Relaxed structures: SnN2

Films of SnN2 with (001) faces were cut to different thicknesses. Each has the bulk's composition, and bare surfaces. The in-plane lattice was held at the bulk's, and all atoms relaxed.

SnN2 (Pa-3), relaxed in HSE06:
{"group": "Pa-3", "cell": {"a": 5.06}, "sites": [["N", "8c", 0.0836, 0.5836, 0.9164], ["Sn", "4a", 0, 0, 0]]}

The (001) surface of SnN2 (Pa-3), 5.1 Å film, relaxed in HSE06:
12
Lattice="5.0596 0 0 0 5.0596 0 0 0 16.388" pbc="T T F"
N 4.62 2.061 6.457
N 2.97 4.591 6.457
Sn 4.968 0.053 7.003
Sn 2.621 2.583 7.003
N 2.102 0.416 7.234
N 0.427 2.946 7.234
N 4.632 0.416 9.154
N 2.957 2.946 9.154
Sn 2.438 0.053 9.385
Sn 0.091 2.583 9.385
N 2.09 2.061 9.931
N 0.44 4.591 9.931

The (001) surface of SnN2 (Pa-3), 5.1 Å film, relaxed in PBEsol:
12
Lattice="5.0902 0 0 0 5.0902 0 0 0 16.388" pbc="T T F"
N 4.669 2.093 6.432
N 2.967 4.638 6.432
Sn 5.001 0.052 6.98
Sn 2.634 2.597 6.98
N 2.132 0.4 7.228
N 0.413 2.945 7.228
N 4.677 0.4 9.16
N 2.959 2.945 9.16
Sn 2.456 0.052 9.408
Sn 0.089 2.597 9.408
N 2.123 2.093 9.956
N 0.422 4.638 9.956

The (001) surface of SnN2 (Pa-3), 5.1 Å film, relaxed in r2SCAN:
12
Lattice="5.0868 0 0 0 5.0868 0 0 0 16.388" pbc="T T F"
N 4.649 2.078 6.439
N 2.981 4.622 6.439
Sn 5.001 0.052 6.984
Sn 2.63 2.595 6.984
N 2.12 0.413 7.236
N 0.424 2.957 7.236
N 4.663 0.413 9.152
N 2.967 2.957 9.152
Sn 2.457 0.052 9.404
Sn 0.086 2.595 9.404
N 2.105 2.078 9.949
N 0.438 4.622 9.949

The (001) surface of SnN2 (Pa-3), 7.6 Å film, relaxed in HSE06:
18
Lattice="5.0596 0 0 0 5.0596 0 0 0 18.9331" pbc="T T F"
N 4.622 2.04 6.47
N 2.968 4.57 6.47
Sn 4.988 0.017 6.97
Sn 2.602 2.547 6.97
N 2.114 0.384 7.266
N 0.415 2.914 7.266
N 4.639 0.421 9.047
N 2.951 2.951 9.047
Sn 2.53 0 9.467
Sn 0 2.53 9.467
N 2.109 2.109 9.886
N 0.421 4.639 9.886
N 4.644 2.146 11.668
N 2.945 4.675 11.668
Sn 2.458 2.513 11.963
Sn 0.072 5.042 11.963
N 2.092 0.489 12.463
N 0.438 3.019 12.463

The (001) surface of SnN2 (Pa-3), 7.6 Å film, relaxed in PBEsol:
18
Lattice="5.0902 0 0 0 5.0902 0 0 0 18.9331" pbc="T T F"
N 4.663 2.079 6.448
N 2.972 4.624 6.448
Sn 5.028 0.019 6.934
Sn 2.608 2.564 6.934
N 2.152 0.369 7.237
N 0.393 2.915 7.237
N 4.678 0.413 9.037
N 2.958 2.958 9.037
Sn 2.545 0 9.467
Sn 0 2.545 9.467
N 2.132 2.133 9.897
N 0.413 4.678 9.897
N 4.697 2.176 11.696
N 2.938 4.721 11.696
Sn 2.483 2.526 11.999
Sn 0.062 5.071 11.999
N 2.118 0.467 12.485
N 0.427 3.012 12.485

The (001) surface of SnN2 (Pa-3), 7.6 Å film, relaxed in r2SCAN:
18
Lattice="5.0868 0 0 0 5.0868 0 0 0 18.9331" pbc="T T F"
N 4.652 2.061 6.444
N 2.978 4.604 6.444
Sn 5.019 0.019 6.948
Sn 2.612 2.563 6.948
N 2.132 0.384 7.258
N 0.412 2.928 7.258
N 4.663 0.423 9.039
N 2.968 2.967 9.039
Sn 2.543 0 9.467
Sn 0 2.543 9.467
N 2.119 2.12 9.894
N 0.424 4.664 9.894
N 4.675 2.159 11.675
N 2.955 4.702 11.675
Sn 2.475 2.524 11.985
Sn 0.068 5.067 11.985
N 2.109 0.483 12.489
N 0.435 3.026 12.489

The (001) surface of SnN2 (Pa-3), 10.2 Å film, relaxed in HSE06:
24
Lattice="5.0596 0 0 0 5.0596 0 0 0 21.4782" pbc="T T F"
N 4.621 2.053 6.478
N 2.968 4.583 6.478
Sn 4.984 0.032 6.986
Sn 2.606 2.562 6.986
N 2.109 0.401 7.265
N 0.42 2.93 7.265
N 4.635 0.433 9.066
N 2.954 2.963 9.066
Sn 2.514 0.02 9.455
Sn 0.015 2.549 9.455
N 2.114 2.121 9.914
N 0.416 4.651 9.914
N 4.643 2.121 11.564
N 2.946 4.651 11.564
Sn 5.044 0.02 12.023
Sn 2.545 2.549 12.023
N 2.105 0.433 12.412
N 0.425 2.963 12.412
N 4.639 0.401 14.213
N 2.95 2.93 14.213
Sn 2.454 0.032 14.492
Sn 0.076 2.562 14.492
N 2.091 2.053 15
N 0.438 4.583 15

The (001) surface of SnN2 (Pa-3), 10.2 Å film, relaxed in PBEsol:
24
Lattice="5.0902 0 0 0 5.0902 0 0 0 21.4782" pbc="T T F"
N 4.669 2.085 6.437
N 2.966 4.63 6.437
Sn 5.017 0.032 6.95
Sn 2.618 2.577 6.95
N 2.14 0.387 7.237
N 0.405 2.932 7.237
N 4.668 0.429 9.052
N 2.967 2.974 9.052
Sn 2.532 0.018 9.451
Sn 0.014 2.564 9.451
N 2.132 2.14 9.904
N 0.413 4.685 9.904
N 4.677 2.14 11.574
N 2.958 4.685 11.574
Sn 5.077 0.018 12.027
Sn 2.559 2.564 12.027
N 2.123 0.429 12.426
N 0.422 2.974 12.426
N 4.685 0.387 14.242
N 2.95 2.932 14.242
Sn 2.472 0.032 14.528
Sn 0.073 2.577 14.528
N 2.124 2.085 15.042
N 0.421 4.63 15.042

The (001) surface of SnN2 (Pa-3), 10.2 Å film, relaxed in r2SCAN:
24
Lattice="5.0868 0 0 0 5.0868 0 0 0 21.4782" pbc="T T F"
N 4.652 2.072 6.444
N 2.978 4.615 6.444
Sn 5.015 0.033 6.956
Sn 2.616 2.577 6.956
N 2.127 0.4 7.251
N 0.417 2.943 7.251
N 4.658 0.435 9.05
N 2.972 2.979 9.05
Sn 2.53 0.017 9.451
Sn 0.013 2.561 9.451
N 2.123 2.129 9.91
N 0.421 4.673 9.91
N 4.666 2.129 11.568
N 2.964 4.673 11.568
Sn 5.074 0.017 12.027
Sn 2.557 2.561 12.027
N 2.115 0.435 12.428
N 0.428 2.979 12.428
N 4.67 0.4 14.227
N 2.96 2.943 14.227
Sn 2.471 0.033 14.522
Sn 0.072 2.577 14.522
N 2.108 2.072 15.034
N 0.435 4.615 15.034

The (001) surface of SnN2 (Pa-3), 12.7 Å film, relaxed in HSE06:
30
Lattice="5.0596 0 0 0 5.0596 0 0 0 24.0234" pbc="T T F"
N 4.621 2.037 6.486
N 2.968 4.567 6.486
Sn 4.985 0.016 6.992
Sn 2.605 2.546 6.992
N 2.111 0.384 7.275
N 0.419 2.914 7.275
N 4.635 0.417 9.072
N 2.954 2.947 9.072
Sn 2.519 0.002 9.467
Sn 0.011 2.532 9.467
N 2.109 2.103 9.913
N 0.421 4.632 9.913
N 4.64 2.108 11.583
N 2.95 4.638 11.583
Sn 0 0 12.012
Sn 2.53 2.53 12.012
N 2.11 0.422 12.441
N 0.42 2.951 12.441
N 4.638 0.427 14.11
N 2.951 2.957 14.11
Sn 5.048 2.528 14.556
Sn 2.541 5.058 14.556
N 2.106 2.112 14.951
N 0.424 4.642 14.951
N 4.64 2.145 16.749
N 2.949 4.675 16.749
Sn 2.455 2.514 17.031
Sn 0.075 5.043 17.031
N 2.091 0.493 17.537
N 0.438 3.023 17.537

The (001) surface of SnN2 (Pa-3), 12.7 Å film, relaxed in PBEsol:
30
Lattice="5.0902 0 0 0 5.0902 0 0 0 24.0234" pbc="T T F"
N 4.669 2.068 6.437
N 2.966 4.614 6.437
Sn 5.018 0.015 6.948
Sn 2.617 2.56 6.948
N 2.141 0.37 7.239
N 0.404 2.915 7.239
N 4.669 0.412 9.05
N 2.966 2.957 9.05
Sn 2.536 0 9.455
Sn 0.009 2.545 9.455
N 2.128 2.121 9.896
N 0.417 4.666 9.896
N 4.672 2.125 11.585
N 2.964 4.67 11.585
Sn 0 0 12.012
Sn 2.545 2.545 12.012
N 2.126 0.42 12.438
N 0.419 2.965 12.438
N 4.673 0.424 14.128
N 2.963 2.969 14.128
Sn 2.554 0 14.569
Sn 5.081 2.545 14.569
N 2.124 2.133 14.973
N 0.421 4.678 14.973
N 4.687 2.176 16.785
N 2.949 4.721 16.785
Sn 2.473 2.53 17.075
Sn 0.072 5.075 17.075
N 2.124 0.477 17.587
N 0.421 3.022 17.587

The (001) surface of SnN2 (Pa-3), 12.7 Å film, relaxed in r2SCAN:
30
Lattice="5.0868 0 0 0 5.0868 0 0 0 24.0234" pbc="T T F"
N 4.652 2.058 6.446
N 2.978 4.601 6.446
Sn 5.015 0.019 6.956
Sn 2.615 2.562 6.956
N 2.128 0.385 7.255
N 0.415 2.928 7.255
N 4.659 0.421 9.05
N 2.971 2.964 9.05
Sn 2.534 0.001 9.455
Sn 0.009 2.544 9.455
N 2.118 2.113 9.903
N 0.425 4.656 9.903
N 4.662 2.117 11.578
N 2.968 4.66 11.578
Sn 0 0 12.012
Sn 2.543 2.543 12.012
N 2.118 0.426 12.445
N 0.425 2.97 12.445
N 4.662 0.431 14.12
N 2.969 2.974 14.12
Sn 5.077 2.542 14.568
Sn 2.553 5.086 14.568
N 2.116 2.123 14.973
N 0.428 4.666 14.973
N 4.671 2.159 16.768
N 2.959 4.702 16.768
Sn 2.472 2.525 17.068
Sn 0.071 5.068 17.068
N 2.109 0.486 17.578
N 0.435 3.029 17.578
